Hexagonal YZr3B8 from first principles

This crystal was modelled from YB2 (P6/mmm) by replacing 75% of the Y by Zr in an ordered pattern.

Method
VASP relaxed the cell in PBEsol, with PBE PAW potentials (B, Y_sv, Zr_sv), a 520 eV cutoff, Gaussian smearing of 0.1 eV. A copy was also relaxed with the machine-learned potential PET-OMAD-S.

Computing times, on virtual CPUs of a shared server
Method | k-points | One run
PBEsol (VASP) | 8×6×6 | 1.9 min on 1 CPU
PET-OMAD-S | n/a | under 1 s on 1 CPU
One run is the wall time to compute the 12-atom cell from scratch, at fixed geometry with those k-points, plus any analysis of its bands, orbitals and charges, which differs between methods.

The thermal expansion is from quasi-harmonic theory to first order, for the perfect crystal. Against 85 measured crystals, PBEsol's mean coefficient was typically 8% off in insulators and 12% in metals, mostly too low, and one time in ten a quarter off or more. The phonons were computed in supercells, with k-meshes of their own and a smearing of 0.3 eV. The learned potential's expansion is only a rough guide: typically 10% off PBEsol's, and at times a third or more. A metal's electrons add a small part, which the learned potential leaves out. The heat capacity is that of harmonic phonons and any free electrons at the static lattice, with the work of expansion. Against 97 measured crystals, PBEsol's heat capacity was typically 1.5% off, and one time in ten 5% or more.

Structure
The crystal is hexagonal (P6/mmm). Its primitive cell in fractional coordinates:
a, b, c = 3.573, 6.373, 6.373 Å; α, β, γ = 120°, 90°, 90°
B 0.5 0.1667 0.3333
B 0.5 0.1615 0.8307
B 0.5 0.6693 0.3385
B 0.5 0.6693 0.8307
B 0.5 0.3307 0.1693
B 0.5 0.3307 0.6615
B 0.5 0.8385 0.1693
B 0.5 0.8333 0.6667
Zr 0 0 0
Zr 0 0 0.5
Zr 0 0.5 0.5
Y 0 0.5 0

Stability
At 0 K, PBEsol finds no imaginary vibration at the zone centre. Its PBEsol energy of mixing from YB2 and ZrB2 in the P6/mmm structure is +7 meV/atom.

Properties
Property | PBEsol | PET-OMAD-S
Formation energy (eV/atom) | −0.962 | −0.970
Volume per atom (Å³) | 10.47 | 10.47
Mean linear thermal expansion coefficient at 300 K (10⁻⁶/K) | 5.03 | 5.55
Heat capacity at constant pressure at 300 K (J/(K·mol of atoms)) | 16.5 | 16.9

It has no band gap in PBEsol, and the states at the Fermi level are mainly Zr d and B p.